Relaxed structures: Zn3V2O8

In Zn3V2O8, one V atom in 4 was replaced by Cd or Pb. All runs used one cell of 26 atoms, in which the atoms and the lattice relaxed.

Zn3V2O8 (Cmce), relaxed in r2SCAN+rVV10:
{"group": "Cmce", "cell": {"a": 6.02, "b": 11.497, "c": 8.221}, "sites": [["O", "8f", 0, 0.0001, 0.2459], ["O", "8f", 0, 0.2496, 0.2705], ["O", "16g", 0.23, 0.1188, 0.4988], ["V", "8f", 0, 0.1225, 0.3797], ["Zn", "4a", 0, 0, 0], ["Zn", "8e", 0.25, 0.1358, 0.75]]}

Cd substituting for V in Zn3V2O8 (Cmce), 1 in 4, spin-polarized, relaxed in r2SCAN:
26
Lattice="-6.0103 0 0 -3.0052 5.9634 -0.0194 0 0.0275 -8.3935" pbc="T T T"
O -4.406 1.4 -8.363
O -1.605 1.4 -8.363
O -7.414 4.524 -8.36
O -4.607 4.524 -8.36
Zn -3.005 5.913 -8.331
V -6.01 4.447 -7.406
O -6.01 2.979 -6.458
Zn -4.462 1.728 -6.374
Zn -1.548 1.728 -6.374
O -6.01 5.841 -6.396
O -6.01 0.045 -6.286
O -3.005 3.2 -6.184
V -3.005 4.615 -5.234
O -4.253 1.404 -4.448
O -1.758 1.404 -4.448
Zn -6.01 5.87 -4.295
O -7.625 4.671 -4.215
O -4.395 4.671 -4.215
Cd -6.01 1.432 -3.115
O -6.01 3.313 -2.214
O -3.005 0.111 -2.086
Zn -7.549 4.366 -2.047
Zn -4.472 4.366 -2.047
O -3.005 2.89 -1.89
O -3.005 5.627 -1.892
V -3.005 1.442 -0.969

Cd substituting for V in Zn3V2O8 (Cmce), 1 in 4, spin-polarized, relaxed in PBEsol:
26
Lattice="-5.9943 0 0 -2.9972 5.9347 -0.0056 0 0.0079 -8.4026" pbc="T T T"
O -4.393 1.377 -8.362
O -1.601 1.377 -8.362
O -7.399 4.494 -8.357
O -4.59 4.494 -8.357
Zn -2.997 5.877 -8.338
V -5.994 4.414 -7.404
O -5.994 2.94 -6.469
Zn -4.452 1.683 -6.37
Zn -1.543 1.683 -6.37
O -5.994 5.809 -6.388
O -5.994 0.015 -6.308
O -2.997 3.154 -6.173
V -2.997 4.572 -5.224
O -4.275 1.374 -4.457
O -1.719 1.374 -4.457
Zn -5.994 5.842 -4.278
O -7.596 4.62 -4.209
O -4.393 4.62 -4.209
Cd -5.994 1.455 -3.149
O -5.994 3.284 -2.16
O -2.997 0.103 -2.089
Zn -7.523 4.354 -2.043
Zn -4.466 4.354 -2.043
O -2.997 2.887 -1.88
O -2.997 5.614 -1.895
V -2.997 1.435 -0.963

Cd substituting for V in Zn3V2O8 (Cmce), 1 in 4, spin-polarized, relaxed in r2SCAN+rVV10:
26
Lattice="-5.9794 0 0 -2.9897 5.9202 -0.015 0 0.0212 -8.3694" pbc="T T T"
O -4.391 1.392 -8.348
O -1.589 1.392 -8.348
O -7.383 4.48 -8.329
O -4.576 4.48 -8.329
Zn -2.99 5.881 -8.307
V -5.979 4.41 -7.377
Zn -4.436 1.699 -6.354
Zn -1.544 1.699 -6.354
O -5.979 2.955 -6.415
O -5.979 5.814 -6.376
O -5.979 0.052 -6.259
O -2.99 3.172 -6.19
V -2.99 4.569 -5.218
O -4.211 1.408 -4.423
O -1.769 1.408 -4.423
Zn -5.979 5.818 -4.273
O -7.579 4.616 -4.199
O -4.379 4.616 -4.199
Cd -5.979 1.427 -3.126
O -5.979 3.271 -2.17
O -2.99 0.093 -2.082
Zn -7.509 4.332 -2.036
Zn -4.45 4.332 -2.036
O -2.99 2.871 -1.906
O -2.99 5.595 -1.889
V -2.99 1.432 -0.973

Pb substituting for V in Zn3V2O8 (Cmce), 1 in 4, spin-polarized, relaxed in r2SCAN:
26
Lattice="-6.0937 0 0 -3.0469 5.8768 0.0086 0 -0.0122 -8.3727" pbc="T T T"
O -4.451 1.347 -8.344
O -1.642 1.347 -8.344
O -7.494 4.454 -8.313
O -4.694 4.454 -8.313
Zn -3.047 5.778 -8.278
V -6.094 4.382 -7.354
O -6.094 2.899 -6.442
Zn -4.536 1.63 -6.344
Zn -1.558 1.63 -6.344
O -6.094 5.779 -6.313
O -3.047 5.859 -6.263
O -3.047 3.036 -6.175
V -3.047 4.448 -5.197
O -4.401 1.418 -4.4
O -1.693 1.418 -4.4
O -7.756 4.544 -4.188
O -4.432 4.544 -4.188
Zn -6.094 5.852 -4.22
Pb -6.094 1.421 -3.234
O -3.047 0.083 -2.099
O -6.094 3.151 -2.14
Zn -7.643 4.283 -2.026
Zn -4.544 4.283 -2.026
O -3.047 2.873 -1.853
O -3.047 5.633 -1.896
V -3.047 1.417 -0.953

Pb substituting for V in Zn3V2O8 (Cmce), 1 in 4, spin-polarized, relaxed in PBEsol:
26
Lattice="-6.095 0 0 -3.0475 5.868 0.0004 0 -0.0006 -8.3499" pbc="T T T"
O -4.452 1.35 -8.318
O -1.643 1.35 -8.318
O -7.501 4.458 -8.303
O -4.689 4.458 -8.303
Zn -3.047 5.78 -8.259
V -6.095 4.386 -7.346
O -6.095 2.902 -6.438
Zn -4.537 1.638 -6.325
Zn -1.558 1.638 -6.325
O -6.095 5.777 -6.3
O -3.047 5.866 -6.252
O -3.047 3.042 -6.169
V -3.047 4.453 -5.188
O -4.386 1.446 -4.387
O -1.709 1.446 -4.387
O -7.758 4.549 -4.178
O -4.432 4.549 -4.178
Zn -6.095 5.855 -4.21
Pb -6.095 1.41 -3.245
O -3.047 0.075 -2.095
O -6.095 3.144 -2.128
Zn -7.643 4.273 -2.035
Zn -4.547 4.273 -2.035
O -3.047 5.613 -1.896
O -3.047 2.871 -1.848
V -3.047 1.41 -0.949

Pb substituting for V in Zn3V2O8 (Cmce), 1 in 4, spin-polarized, relaxed in r2SCAN+rVV10:
26
Lattice="-6.0645 0 0 -3.0323 5.8456 0.0133 0 -0.0189 -8.3462" pbc="T T T"
O -4.439 1.34 -8.323
O -1.626 1.34 -8.323
O -7.466 4.418 -8.28
O -4.663 4.418 -8.28
Zn -3.032 5.748 -8.249
V -6.065 4.351 -7.324
O -6.065 2.88 -6.398
Zn -4.512 1.608 -6.325
Zn -1.552 1.608 -6.325
O -6.065 5.757 -6.292
O 0 -0.014 -6.244
O -3.032 3.017 -6.172
V -3.032 4.413 -5.176
O -4.369 1.417 -4.382
O -1.696 1.417 -4.382
O -7.709 4.503 -4.171
O -4.42 4.503 -4.171
Zn -6.065 5.81 -4.199
Pb -6.065 1.421 -3.229
O -3.032 0.069 -2.092
O -6.065 3.123 -2.1
Zn -7.605 4.263 -2.017
Zn -4.524 4.263 -2.017
O -3.032 2.856 -1.866
O -3.032 5.605 -1.891
V -3.032 1.41 -0.954

Pb substituting for V in Zn3V2O8 (Cmce), 1 in 4, spin-polarized, relaxed in HSE06:
26
Lattice="-6.1035 0 0 -3.0517 5.9099 -0.0007 0 0.001 -8.4041" pbc="T T T"
O -4.435 1.359 -8.393
O -1.668 1.359 -8.393
O -7.489 4.5 -8.358
O -4.718 4.5 -8.358
Zn -3.052 5.805 -8.301
V -6.103 4.431 -7.4
O -6.103 2.949 -6.513
Zn -4.547 1.682 -6.37
Zn -1.557 1.682 -6.37
O -6.103 5.797 -6.349
O -3.052 5.895 -6.282
O -3.052 3.087 -6.173
V -3.052 4.495 -5.219
O -4.432 1.43 -4.399
O -1.671 1.43 -4.399
Zn -6.103 5.88 -4.258
O -7.793 4.577 -4.21
O -4.414 4.577 -4.21
Pb -6.103 1.408 -3.228
O -6.103 3.157 -2.187
O -3.052 0.092 -2.101
Zn -7.655 4.3 -2.043
Zn -4.551 4.3 -2.043
O -3.052 5.671 -1.917
O -3.052 2.883 -1.841
V -3.052 1.418 -0.96
